Relaxed structures: Mo12PtAg2Al

One point defect at a time was put into Mo12PtAg2Al: Mo vacancy (next to 2 Ag, 1 Al, 10 Mo and 1 Pt); Mo-on-Ag antisite (site 1 of 2); Mo-on-Ag antisite (site 2 of 2). The perfect cell has 32 atoms. Its lattice was held, and the atoms relaxed.

Mo12PtAg2Al (P2/m), relaxed in r2SCAN:
{"group": "P2/m", "cell": {"a": 7.063, "b": 4.986, "c": 7.065, "beta": 90.1}, "sites": [["Ag", "1a", 0, 0, 0], ["Ag", "1f", 0, 0.5, 0.5], ["Al", "1g", 0.5, 0, 0.5], ["Mo", "2m", 0.1315, 0, 0.6249], ["Mo", "2m", 0.377, 0, 0.869], ["Mo", "2n", 0.1248, 0.5, 0.8769], ["Mo", "2n", 0.3782, 0.5, 0.6232], ["Mo", "4o", 0.2549, 0.2474, 0.2514], ["Pt", "1e", 0.5, 0.5, 0]]}

Mo12PtAg2Al (P2/m), relaxed in PBEsol:
{"group": "P2/m", "cell": {"a": 7.02, "b": 4.959, "c": 7.023, "beta": 90.05}, "sites": [["Ag", "1a", 0, 0, 0], ["Ag", "1e", 0.5, 0.5, 0], ["Al", "1g", 0.5, 0, 0.5], ["Mo", "2m", 0.1304, 0, 0.6233], ["Mo", "2m", 0.3756, 0, 0.8694], ["Mo", "2n", 0.123, 0.5, 0.8747], ["Mo", "2n", 0.3765, 0.5, 0.622], ["Mo", "4o", 0.2509, 0.2477, 0.2546], ["Pt", "1f", 0, 0.5, 0.5]]}

Mo12PtAg2Al (P2/m), relaxed in r2SCAN+rVV10:
{"group": "P2/m", "cell": {"a": 7.044, "b": 4.973, "c": 7.047, "beta": 90.09}, "sites": [["Ag", "1a", 0, 0, 0], ["Ag", "1f", 0, 0.5, 0.5], ["Al", "1g", 0.5, 0, 0.5], ["Mo", "2m", 0.131, 0, 0.6248], ["Mo", "2m", 0.3768, 0, 0.8694], ["Mo", "2n", 0.1249, 0.5, 0.8766], ["Mo", "2n", 0.3779, 0.5, 0.6232], ["Mo", "4o", 0.2547, 0.2475, 0.2513], ["Pt", "1e", 0.5, 0.5, 0]]}

A neutral Mo vacancy (next to 2 Ag, 1 Al, 10 Mo and 1 Pt) in Mo12PtAg2Al (P2/m), 32-atom cell, relaxed in r2SCAN:
31
Lattice="0.0059 4.9861 7.0652 0.0059 -4.9861 7.0652 7.0627 -4.9861 0.006" pbc="T T T"
Ag 0.004 0.014 0.023
Mo 5.292 -3.748 1.765
Mo 2.675 -2.482 2.659
Mo 0.943 -0.026 2.664
Al 3.566 -4.967 3.513
Ag 0.011 2.464 3.54
Mo 6.171 -5.016 4.443
Mo 4.401 -2.484 4.398
Mo 1.761 -3.757 5.233
Mo 1.818 -1.23 5.336
Mo 1.8 1.205 5.301
Mo 4.363 -4.986 6.11
Mo 6.219 -7.448 6.189
Mo 6.178 -2.451 6.213
Mo 4.414 0.002 6.15
Pt 3.563 -7.471 7.076
Pt 3.545 -2.586 7.082
Ag 6.974 -4.902 7.171
Mo 0.865 -2.446 7.935
Mo 0.936 2.53 7.887
Mo 2.689 -4.974 7.981
Mo 2.66 0.005 7.97
Mo 5.184 -1.335 8.798
Mo 5.232 -6.193 8.884
Mo 2.714 -2.48 9.724
Mo 0.977 -0.058 9.764
Ag 7.022 -2.542 10.524
Al 3.551 -4.96 10.61
Mo 6.172 -5.031 11.5
Mo 4.385 -2.453 11.475
Mo 1.828 -1.204 12.36

A neutral Mo vacancy (next to 2 Ag, 1 Al, 10 Mo and 1 Pt) in Mo12PtAg2Al (P2/m), 32-atom cell, relaxed in PBEsol:
31
Lattice="0.0032 4.9586 7.0205 0.0032 -4.9586 7.0205 7.0228 -4.9586 0.0032" pbc="T T T"
Ag 0 0.008 0.024
Mo 5.26 -3.731 1.749
Mo 2.654 -2.463 2.64
Mo 0.931 -0.022 2.65
Al 3.539 -4.939 3.493
Ag 0.003 2.452 3.512
Mo 6.137 -4.986 4.406
Mo 4.375 -2.467 4.373
Mo 1.751 -3.731 5.214
Mo 1.803 -1.228 5.297
Mo 1.789 1.205 5.267
Mo 6.173 -7.411 6.147
Mo 4.342 -4.962 6.079
Mo 4.386 0.003 6.112
Mo 6.139 -2.445 6.169
Pt 3.536 -7.427 7.033
Pt 3.525 -2.562 7.034
Ag 6.942 -4.881 7.112
Mo 0.924 2.509 7.843
Mo 2.662 -4.949 7.922
Mo 0.867 -2.44 7.884
Mo 2.642 0.001 7.916
Mo 5.166 -1.333 8.748
Mo 5.212 -6.15 8.813
Mo 2.684 -2.465 9.661
Mo 0.957 -0.051 9.7
Al 3.537 -4.926 10.53
Ag 6.983 -2.526 10.464
Mo 6.142 -4.998 11.422
Mo 4.358 -2.441 11.405
Mo 1.805 -1.204 12.281

A neutral Mo-on-Ag antisite (site 1 of 2) in Mo12PtAg2Al (P2/m), 32-atom cell, relaxed in r2SCAN:
{"group": "C2/m", "cell": {"a": 14.125, "b": 9.972, "c": 9.982, "beta": 134.94}, "sites": [["Ag", "2b", 0, 0.5, 0], ["Ag", "4f", 0.25, 0.25, 0.5], ["Al", "2c", 0, 0, 0.5], ["Al", "2d", 0, 0.5, 0.5], ["Mo", "2a", 0, 0, 0], ["Mo", "4i", 0.2447, 0, 0.6226], ["Mo", "4i", 0.2451, 0, 0.8677], ["Mo", "4i", 0.2474, 0.5, 0.8707], ["Mo", "4i", 0.2475, 0.5, 0.6255], ["Mo", "8j", 0.0015, 0.3765, 0.7488], ["Mo", "8j", 0.0017, 0.123, 0.7495], ["Mo", "8j", 0.1224, 0.247, 0.1209], ["Mo", "8j", 0.1225, 0.2514, 0.6234], ["Pt", "4e", 0.25, 0.25, 0]]}

A neutral Mo-on-Ag antisite (site 1 of 2) in Mo12PtAg2Al (P2/m), 32-atom cell, relaxed in PBEsol:
{"group": "C2/m", "cell": {"a": 14.041, "b": 9.917, "c": 9.926, "beta": 134.96}, "sites": [["Ag", "2b", 0, 0.5, 0], ["Ag", "4e", 0.25, 0.25, 0], ["Al", "2c", 0, 0, 0.5], ["Al", "2d", 0, 0.5, 0.5], ["Mo", "2a", 0, 0, 0], ["Mo", "4i", 0.2452, 0, 0.8679], ["Mo", "4i", 0.2457, 0, 0.6227], ["Mo", "4i", 0.2477, 0.5, 0.6243], ["Mo", "4i", 0.2477, 0.5, 0.8703], ["Mo", "8j", 0.0016, 0.3763, 0.2539], ["Mo", "8j", 0.0017, 0.1232, 0.2535], ["Mo", "8j", 0.1228, 0.2512, 0.6219], ["Mo", "8j", 0.1229, 0.2473, 0.1246], ["Pt", "4f", 0.25, 0.25, 0.5]]}

A neutral Mo-on-Ag antisite (site 2 of 2) in Mo12PtAg2Al (P2/m), 32-atom cell, relaxed in r2SCAN:
{"group": "C2/m", "cell": {"a": 14.125, "b": 9.972, "c": 9.982, "beta": 134.94}, "sites": [["Ag", "2c", 0, 0, 0.5], ["Ag", "4e", 0.25, 0.25, 0], ["Al", "4f", 0.25, 0.25, 0.5], ["Mo", "2d", 0, 0.5, 0.5], ["Mo", "4i", 0.1239, 0.5, 0.8729], ["Mo", "4i", 0.126, 0, 0.8789], ["Mo", "4i", 0.1266, 0.5, 0.3762], ["Mo", "4i", 0.1277, 0, 0.3748], ["Mo", "8j", 0.0029, 0.2506, 0.3769], ["Mo", "8j", 0.0043, 0.2518, 0.1315], ["Mo", "8j", 0.2493, 0.1254, 0.2526], ["Mo", "8j", 0.2498, 0.3731, 0.2531], ["Pt", "2a", 0, 0, 0], ["Pt", "2b", 0, 0.5, 0]]}

A neutral Mo-on-Ag antisite (site 2 of 2) in Mo12PtAg2Al (P2/m), 32-atom cell, relaxed in PBEsol:
{"group": "C2/m", "cell": {"a": 14.041, "b": 9.917, "c": 9.926, "beta": 134.96}, "sites": [["Ag", "2a", 0, 0, 0], ["Ag", "4e", 0.25, 0.25, 0], ["Al", "4f", 0.25, 0.25, 0.5], ["Mo", "2b", 0, 0.5, 0], ["Mo", "4i", 0.124, 0.5, 0.875], ["Mo", "4i", 0.1256, 0, 0.8726], ["Mo", "4i", 0.1265, 0.5, 0.3768], ["Mo", "4i", 0.1272, 0, 0.3801], ["Mo", "8j", 0.0027, 0.2508, 0.1284], ["Mo", "8j", 0.0038, 0.2517, 0.3769], ["Mo", "8j", 0.2493, 0.1253, 0.7464], ["Mo", "8j", 0.2496, 0.3735, 0.7467], ["Pt", "2c", 0, 0, 0.5], ["Pt", "2d", 0, 0.5, 0.5]]}

A neutral Mo-on-Ag antisite (site 2 of 2) in Mo12PtAg2Al (P2/m), 32-atom cell, relaxed in r2SCAN+rVV10:
{"group": "C2/m", "cell": {"a": 14.088, "b": 9.946, "c": 9.956, "beta": 134.94}, "sites": [["Ag", "2c", 0, 0, 0.5], ["Ag", "4e", 0.25, 0.25, 0], ["Al", "4f", 0.25, 0.25, 0.5], ["Mo", "2d", 0, 0.5, 0.5], ["Mo", "4i", 0.1239, 0.5, 0.8729], ["Mo", "4i", 0.1258, 0, 0.8785], ["Mo", "4i", 0.1265, 0.5, 0.3761], ["Mo", "4i", 0.1276, 0, 0.3749], ["Mo", "8j", 0.0028, 0.2504, 0.3767], ["Mo", "8j", 0.0043, 0.2516, 0.1313], ["Mo", "8j", 0.2493, 0.1254, 0.2525], ["Mo", "8j", 0.2499, 0.3733, 0.2531], ["Pt", "2a", 0, 0, 0], ["Pt", "2b", 0, 0.5, 0]]}
